Relaxed structures: Cs4CdNi3F12

Biaxial strain was applied to Cs4CdNi3F12 in the (0001) plane. Positive strain is tensile. The atoms and the rest of the lattice relaxed, so that the only stress is the imposed one.

Cs4CdNi3F12 (R-3m), +1.2% biaxial strain in the (0001) plane, spin-polarized, relaxed in r2SCAN (VASP):
{"group": "R-3m", "cell": {"a": 6.279, "c": 29.705}, "sites": [["Cd", "3a", 0, 0, 0], ["Cs", "6c", 0, 0, 0.1301], ["Cs", "6c", 0, 0, 0.2856], ["F", "18h", 0.0164, 0.5082, 0.2918], ["F", "18h", 0.0531, 0.5266, 0.1227], ["Ni", "3b", 0, 0, 0.5], ["Ni", "6c", 0, 0, 0.4098]]}

Cs4CdNi3F12 (R-3m), +1.2% biaxial strain in the (0001) plane, spin-polarized, relaxed in PBEsol (GPAW):
{"group": "R-3m", "cell": {"a": 6.227, "c": 29.654}, "sites": [["Cd", "3a", 0, 0, 0], ["Cs", "6c", 0, 0, 0.1295], ["Cs", "6c", 0, 0, 0.2864], ["F", "18h", 0.0151, 0.5075, 0.2918], ["F", "18h", 0.051, 0.5255, 0.1227], ["Ni", "3b", 0, 0, 0.5], ["Ni", "6c", 0, 0, 0.4102]]}

Cs4CdNi3F12 (R-3m), +2.4% biaxial strain in the (0001) plane, spin-polarized, relaxed in r2SCAN (VASP):
{"group": "R-3m", "cell": {"a": 6.353, "c": 29.458}, "sites": [["Cd", "3a", 0, 0, 0], ["Cs", "6c", 0, 0, 0.1303], ["Cs", "6c", 0, 0, 0.2854], ["F", "18h", 0.0167, 0.5083, 0.2921], ["F", "18h", 0.0557, 0.5278, 0.1224], ["Ni", "3b", 0, 0, 0.5], ["Ni", "6c", 0, 0, 0.4092]]}

Cs4CdNi3F12 (R-3m), +2.4% biaxial strain in the (0001) plane, spin-polarized, relaxed in PBEsol (GPAW):
{"group": "R-3m", "cell": {"a": 6.301, "c": 29.397}, "sites": [["Cd", "3a", 0, 0, 0], ["Cs", "6c", 0, 0, 0.1296], ["Cs", "6c", 0, 0, 0.2862], ["F", "18h", 0.0153, 0.5077, 0.292], ["F", "18h", 0.0535, 0.5267, 0.1224], ["Ni", "3b", 0, 0, 0.5], ["Ni", "6c", 0, 0, 0.4097]]}

Cs4CdNi3F12 (R-3m), +3.6% biaxial strain in the (0001) plane, spin-polarized, relaxed in r2SCAN (VASP):
{"group": "R-3m", "cell": {"a": 6.428, "c": 29.219}, "sites": [["Cd", "3a", 0, 0, 0], ["Cs", "6c", 0, 0, 0.1304], ["Cs", "6c", 0, 0, 0.2852], ["F", "18h", 0.0169, 0.5085, 0.2924], ["F", "18h", 0.0582, 0.5291, 0.1222], ["Ni", "3b", 0, 0, 0.5], ["Ni", "6c", 0, 0, 0.4087]]}

Cs4CdNi3F12 (R-3m), +3.6% biaxial strain in the (0001) plane, spin-polarized, relaxed in PBEsol (GPAW):
{"group": "R-3m", "cell": {"a": 6.375, "c": 29.151}, "sites": [["Cd", "3a", 0, 0, 0], ["Cs", "6c", 0, 0, 0.1297], ["Cs", "6c", 0, 0, 0.2861], ["F", "18h", 0.0154, 0.5077, 0.2923], ["F", "18h", 0.056, 0.528, 0.1222], ["Ni", "3b", 0, 0, 0.5], ["Ni", "6c", 0, 0, 0.4091]]}

Cs4CdNi3F12 (R-3m), +3.6% biaxial strain in the (0001) plane, other dimensions held, spin-polarized, relaxed in r2SCAN (VASP):
{"group": "R-3m", "cell": {"a": 6.428, "c": 29.965}, "sites": [["Cd", "3a", 0, 0, 0], ["Cs", "6c", 0, 0, 0.1298], ["Cs", "6c", 0, 0, 0.2856], ["F", "18h", 0.017, 0.5085, 0.2922], ["F", "18h", 0.0605, 0.5303, 0.1223], ["Ni", "3b", 0, 0, 0.5], ["Ni", "6c", 0, 0, 0.4093]]}

Cs4CdNi3F12 (R-3m), +3.6% biaxial strain in the (0001) plane, other dimensions held, spin-polarized, relaxed in PBEsol (GPAW):
{"group": "R-3m", "cell": {"a": 6.375, "c": 29.921}, "sites": [["Cd", "3a", 0, 0, 0], ["Cs", "6c", 0, 0, 0.1288], ["Cs", "6c", 0, 0, 0.2867], ["F", "18h", 0.0156, 0.5078, 0.2922], ["F", "18h", 0.059, 0.5295, 0.1222], ["Ni", "3b", 0, 0, 0.5], ["Ni", "6c", 0, 0, 0.4097]]}
